Ba2TiNbO6 (P-3m1)

This crystal was built from Ba2TiNbS6 (P-3m1; itself made from BaTiS3 by substitution) by replacing S by O.

The geometry is from PBEsol (VASP, 520 eV cutoff) under symmetry constraints. Values from the machine-learned potential SevenNet-0 follow a separate relaxation.

Computing times, on virtual CPUs of a shared server
Method | k-points | One run
PBEsol (VASP) | 7×7×7 | 2.4 min on 2 CPUs
SevenNet-0 | n/a | under 1 s on 1 CPU
One run is the wall time to compute the 10-atom cell from scratch, at fixed geometry with those k-points, plus any analysis of its bands, orbitals and charges, which differs between methods.

A machine-learned potential finds that this structure, once disturbed, distorts and gains at least 11 meV per atom. The density of states is a broadened average over interpolated bands, and can be 20% or more from the value at the Fermi level itself. In a related crystal, the density of states at E_F still moved on a denser k-mesh.

data_Ba2TiNbO6
_symmetry_space_group_name_H-M 'P-3m1'
_symmetry_Int_Tables_number 164
_cell_length_a 5.85
_cell_length_b 5.85
_cell_length_c 4.985
_cell_angle_alpha 90
_cell_angle_beta 90
_cell_angle_gamma 120
loop_
_atom_site_label
_atom_site_fract_x
_atom_site_fract_y
_atom_site_fract_z
O1 0.1558 0.3116 0.2471
Ti1 0 0 0
Nb1 0 0 0.5
Ba1 0.6667 0.3333 0.225

At 0 K, SevenNet-0 finds it unstable, with imaginary vibration at the zone centre (down to 81i cm⁻¹).

Property | Method and value
Formation energy (eV/atom) | PBEsol gives −2.929, SevenNet-0 gives −2.786
Volume per atom (Å³) | PBEsol gives 14.78, SevenNet-0 gives 15.98
Bulk modulus (GPa) | SevenNet-0 gives 79
Density of states at E_F (states/eV per atom) | PBEsol gives 0.08

It has no band gap in PBEsol, and the states at the Fermi level are mainly Ti d, Nb d and O p.